Relaxed structures: TiRe2S4Se2

Hydrostatic pressure was applied to TiRe2S4Se2. The atoms and the lattice relaxed at each pressure.

TiRe2S4Se2 (P3m1), unstable to distortion according to a learned potential, relaxed in rev-vdW-DF2 (Quantum ESPRESSO):
{"group": "P3m1", "cell": {"a": 3.331, "c": 18.669}, "sites": [["Re", "1a", 0, 0, 0.3565], ["Re", "1b", "1/3", "2/3", 0.6718], ["S", "1a", 0, 0, 0.5947], ["S", "1a", 0, 0, 0.7495], ["S", "1b", "1/3", "2/3", 0.2792], ["S", "1b", "1/3", "2/3", 0.4336], ["Se", "1b", "1/3", "2/3", 0.0879], ["Se", "1b", "1/3", "2/3", 0.911], ["Ti", "1a", 0, 0, 0.9997]]}

TiRe2S4Se2 (P3m1), at 1 GPa, relaxed in r2SCAN+D3(BJ) (VASP):
{"group": "P3m1", "cell": {"a": 3.322, "c": 18.401}, "sites": [["Re", "1a", 0, 0, 0.3562], ["Re", "1b", "1/3", "2/3", 0.6715], ["S", "1a", 0, 0, 0.594], ["S", "1a", 0, 0, 0.7496], ["S", "1b", "1/3", "2/3", 0.2785], ["S", "1b", "1/3", "2/3", 0.4337], ["Se", "1b", "1/3", "2/3", 0.0889], ["Se", "1b", "1/3", "2/3", 0.9112], ["Ti", "1a", 0, 0, 0.0003]]}

TiRe2S4Se2 (P3m1), at 1 GPa, relaxed in rev-vdW-DF2 (Quantum ESPRESSO):
{"group": "P3m1", "cell": {"a": 3.317, "c": 18.36}, "sites": [["Re", "1a", 0, 0, 0.3564], ["Re", "1b", "1/3", "2/3", 0.6714], ["S", "1a", 0, 0, 0.5928], ["S", "1a", 0, 0, 0.7508], ["S", "1b", "1/3", "2/3", 0.2777], ["S", "1b", "1/3", "2/3", 0.4351], ["Se", "1b", "1/3", "2/3", 0.0897], ["Se", "1b", "1/3", "2/3", 0.9098], ["Ti", "1a", 0, 0, 0.0001]]}

TiRe2S4Se2 (P3m1), at 2 GPa, relaxed in r2SCAN+D3(BJ) (VASP):
{"group": "P3m1", "cell": {"a": 3.311, "c": 18.173}, "sites": [["Re", "1a", 0, 0, 0.3561], ["Re", "1b", "1/3", "2/3", 0.6714], ["S", "1a", 0, 0, 0.5928], ["S", "1a", 0, 0, 0.7506], ["S", "1b", "1/3", "2/3", 0.2774], ["S", "1b", "1/3", "2/3", 0.4348], ["Se", "1b", "1/3", "2/3", 0.0902], ["Se", "1b", "1/3", "2/3", 0.9103], ["Ti", "1a", 0, 0, 0.0005]]}

TiRe2S4Se2 (P3m1), at 2 GPa, relaxed in rev-vdW-DF2 (Quantum ESPRESSO):
{"group": "P3m1", "cell": {"a": 3.302, "c": 18.136}, "sites": [["Re", "1a", 0, 0, 0.3564], ["Re", "1b", "1/3", "2/3", 0.6712], ["S", "1a", 0, 0, 0.5913], ["S", "1a", 0, 0, 0.7519], ["S", "1b", "1/3", "2/3", 0.2764], ["S", "1b", "1/3", "2/3", 0.4364], ["Se", "1b", "1/3", "2/3", 0.091], ["Se", "1b", "1/3", "2/3", 0.9089], ["Ti", "1a", 0, 0, 0.0003]]}

TiRe2S4Se2 (P3m1), at 4 GPa, relaxed in r2SCAN+D3(BJ) (VASP):
{"group": "P3m1", "cell": {"a": 3.288, "c": 17.842}, "sites": [["Re", "1a", 0, 0, 0.3561], ["Re", "1b", "1/3", "2/3", 0.6711], ["S", "1a", 0, 0, 0.5907], ["S", "1a", 0, 0, 0.7523], ["S", "1b", "1/3", "2/3", 0.2756], ["S", "1b", "1/3", "2/3", 0.4367], ["Se", "1b", "1/3", "2/3", 0.0919], ["Se", "1b", "1/3", "2/3", 0.9088], ["Ti", "1a", 0, 0, 0.0007]]}

TiRe2S4Se2 (P3m1), at 4 GPa, relaxed in rev-vdW-DF2 (Quantum ESPRESSO):
{"group": "P3m1", "cell": {"a": 3.274, "c": 17.821}, "sites": [["Re", "1a", 0, 0, 0.3564], ["Re", "1b", "1/3", "2/3", 0.6709], ["S", "1a", 0, 0, 0.5889], ["S", "1a", 0, 0, 0.7537], ["S", "1b", "1/3", "2/3", 0.2746], ["S", "1b", "1/3", "2/3", 0.4387], ["Se", "1b", "1/3", "2/3", 0.0928], ["Se", "1b", "1/3", "2/3", 0.9073], ["Ti", "1a", 0, 0, 0.0006]]}
